Relaxed structures: WRuIr2

A uniaxial stress strained WRuIr2 along [001]. Positive strain is tensile. Indices refer to the conventional cell of the ordered crystal (Pmm2). The atoms and the rest of the lattice relaxed, so that the only stress is the imposed one.

WRuIr2 (Pmm2), relaxed in PBEsol (Quantum ESPRESSO):
{"group": "Pmm2", "cell": {"a": 2.736, "b": 4.349, "c": 4.763}, "sites": [["Ir", "1c", 0.5, 0, 0.3377], ["Ir", "1d", 0.5, 0.5, 0.6736], ["Ru", "1a", 0, 0, 0.8293], ["W", "1b", 0, 0.5, 0.1594]]}

WRuIr2 (Pmm2), relaxed in PBE (VASP):
{"group": "Pmm2", "cell": {"a": 2.762, "b": 4.384, "c": 4.807}, "sites": [["Ir", "1c", 0.5, 0, 0.3373], ["Ir", "1d", 0.5, 0.5, 0.6743], ["Ru", "1a", 0, 0, 0.8297], ["W", "1b", 0, 0.5, 0.1586]]}

WRuIr2 (Pmm2), -1% uniaxial strain along [001], relaxed in PBEsol (Quantum ESPRESSO):
{"group": "Pmm2", "cell": {"a": 2.744, "b": 4.357, "c": 4.715}, "sites": [["Ir", "1c", 0.5, 0, 0.3371], ["Ir", "1d", 0.5, 0.5, 0.6734], ["Ru", "1a", 0, 0, 0.8292], ["W", "1b", 0, 0.5, 0.1603]]}

WRuIr2 (Pmm2), -1% uniaxial strain along [001], relaxed in PBE (VASP):
{"group": "Pmm2", "cell": {"a": 2.77, "b": 4.393, "c": 4.759}, "sites": [["Ir", "1c", 0.5, 0, 0.3368], ["Ir", "1d", 0.5, 0.5, 0.6741], ["Ru", "1a", 0, 0, 0.8296], ["W", "1b", 0, 0.5, 0.1595]]}

WRuIr2 (Pmm2), +1% uniaxial strain along [001], relaxed in PBEsol (Quantum ESPRESSO):
{"group": "Pmm2", "cell": {"a": 2.729, "b": 4.339, "c": 4.811}, "sites": [["Ir", "1c", 0.5, 0, 0.3384], ["Ir", "1d", 0.5, 0.5, 0.6738], ["Ru", "1a", 0, 0, 0.8293], ["W", "1b", 0, 0.5, 0.1585]]}

WRuIr2 (Pmm2), +1% uniaxial strain along [001], relaxed in PBE (VASP):
{"group": "Pmm2", "cell": {"a": 2.755, "b": 4.374, "c": 4.855}, "sites": [["Ir", "1c", 0.5, 0, 0.3378], ["Ir", "1d", 0.5, 0.5, 0.6746], ["Ru", "1a", 0, 0, 0.8298], ["W", "1b", 0, 0.5, 0.1577]]}

WRuIr2 (Pmm2), +2% uniaxial strain along [001], relaxed in PBEsol (Quantum ESPRESSO):
{"group": "Pmm2", "cell": {"a": 2.723, "b": 4.33, "c": 4.858}, "sites": [["Ir", "1c", 0.5, 0, 0.3389], ["Ir", "1d", 0.5, 0.5, 0.6741], ["Ru", "1a", 0, 0, 0.8294], ["W", "1b", 0, 0.5, 0.1576]]}

WRuIr2 (Pmm2), +2% uniaxial strain along [001], relaxed in PBE (VASP):
{"group": "Pmm2", "cell": {"a": 2.749, "b": 4.365, "c": 4.903}, "sites": [["Ir", "1c", 0.5, 0, 0.3383], ["Ir", "1d", 0.5, 0.5, 0.675], ["Ru", "1a", 0, 0, 0.8299], ["W", "1b", 0, 0.5, 0.1568]]}

WRuIr2 (Pmm2), +2% uniaxial strain along [001], other dimensions held, relaxed in PBEsol (Quantum ESPRESSO):
{"group": "Pmm2", "cell": {"a": 2.736, "b": 4.349, "c": 4.858}, "sites": [["Ir", "1c", 0.5, 0, 0.3388], ["Ir", "1d", 0.5, 0.5, 0.6743], ["Ru", "1a", 0, 0, 0.8291], ["W", "1b", 0, 0.5, 0.1578]]}

WRuIr2 (Pmm2), +2% uniaxial strain along [001], other dimensions held, relaxed in PBE (VASP):
{"group": "Pmm2", "cell": {"a": 2.762, "b": 4.384, "c": 4.903}, "sites": [["Ir", "1c", 0.5, 0, 0.3381], ["Ir", "1d", 0.5, 0.5, 0.6753], ["Ru", "1a", 0, 0, 0.8297], ["W", "1b", 0, 0.5, 0.1569]]}
